Trigonal TaNbFe4Al2 from first principles

The starting structure is that of TaFe2Al (Fm-3m), with half of the Ta replaced by Nb in one ordered arrangement.

We optimised the atoms and lattice with plane-wave PBE in GPAW, keeping the symmetry. For comparison we relaxed it with the machine-learned potential MACE-MPA-0.

Computing times, on virtual CPUs of a shared server
Method | k-points | One run
PBE (GPAW) | 7×7×7 | 3.6 min on 2 CPUs
MACE-MPA-0 | n/a | under 1 s on 1 CPU
One run is the wall time to compute the 8-atom cell from scratch, at fixed geometry with those k-points, plus any analysis of its bands, orbitals and charges, which differs between methods.

The properties listed below are for a state with no moment on Fe.

The crystal is trigonal (R-3m). Its primitive cell in POSCAR format:
TaNbFe4Al2
1.0
4.1858 0 0
-2.0929 -3.625 0
0 2.4166 -6.8364
Al Fe Nb Ta
2 4 1 1
Direct
0.2501 0.5001 0.7502
0.7499 0.4999 0.2498
0.625 0.2499 0.8749
0.875 0.7499 0.6249
0.125 0.2501 0.3751
0.375 0.7501 0.1251
0.5 0 0.5
0 0 0

Property | Method and value
Band gap (eV) | PBE gives 0.28
Formation energy (eV/atom) | PBE gives −0.422, MACE-MPA-0 gives −0.396
Volume per atom (Å³) | PBE gives 12.97, MACE-MPA-0 gives 12.98
Bulk modulus (GPa) | PBE gives 217, MACE-MPA-0 gives 242
Shear modulus (GPa) | PBE gives 134, MACE-MPA-0 gives 125
Debye temperature from elasticity (K) | PBE gives 548, MACE-MPA-0 gives 532
Highest TO phonon at Γ (cm⁻¹) | PBE gives 338, MACE-MPA-0 gives 326

The PBE gap is so narrow that the bands may be crossed or inverted.

At 0 K, PBE finds no imaginary vibration at the zone centre.